Computed properties of Cs2PbSnBr5Cl (Amm2)

Cs2PbSnBr5Cl was built from Cs2PbSnBr6 (P4/mmm; itself made from CsPbBr3 by substitution) by replacing 16.7% of the Br by Cl in an ordered pattern.

How was it computed?
Structure relaxed by PBEsol in the program GPAW. Also run on that structure: the hybrid HSE06 (VASP). Relaxed separately: the machine-learned potential PET-OMAD-S.

Computing times, on virtual CPUs of a shared server
Method | k-points | One run
PBEsol (GPAW) | 3×3×4 | 4.9 min on 2 CPUs
HSE06 (VASP) | 2×2×3 | not given
PET-OMAD-S | n/a | under 1 s on 1 CPU
One run is the wall time to compute the 10-atom cell from scratch, at fixed geometry with those k-points, plus any analysis of its bands, orbitals and charges, which differs between methods.

A machine-learned potential finds that this structure, once disturbed, distorts and gains at least 11 meV per atom. Spin-orbit coupling is left out of the properties listed below, though the crystal holds Pb. The formation energy's elemental references include the Br2 molecule.

Where are the atoms?
The crystal is orthorhombic (Amm2). Its primitive cell in POSCAR format:
Cs2PbSnBr5Cl
1.0
8.131 0.1015 0
0.1015 8.131 0
0 0 5.8394
Cl Br Sn Cs Pb
1 5 1 2 1
Direct
0.7453 0.2547 0.5
0.7509 0.744 0.5
0.5105 0.4895 0
0.2514 0.7486 0.5
0.256 0.2491 0.5
0.987 0.013 0
0.5076 0.4924 0.5
0.9987 0.5014 0
0.4986 0.0013 0
0.994 0.006 0.5

What is known of its stability?
At 0 K, PET-OMAD-S finds it unstable, with imaginary vibration at the zone centre (down to 31i cm⁻¹).

What does the calculation predict?
Property | Method and value
Band gap (eV) | PBEsol gives 0.74, HSE06 gives 1.35
Formation energy (eV/atom) | PBEsol gives −1.407, PET-OMAD-S gives −1.388
Volume per atom (Å³) | PBEsol gives 38.60, PET-OMAD-S gives 38.55
Harmonic-mean electron mass (m_e) | PBEsol gives 0.146

In PBEsol the gap is direct; the valence edge is mainly Br p and Sn s; the conduction edge is mainly Sn p and Pb p. Local-orbital PBE in the program CP2K disagrees on the volume per atom, giving 41.82 Å³. mBJ in the program VASP has no result, as it failed a test of convergence.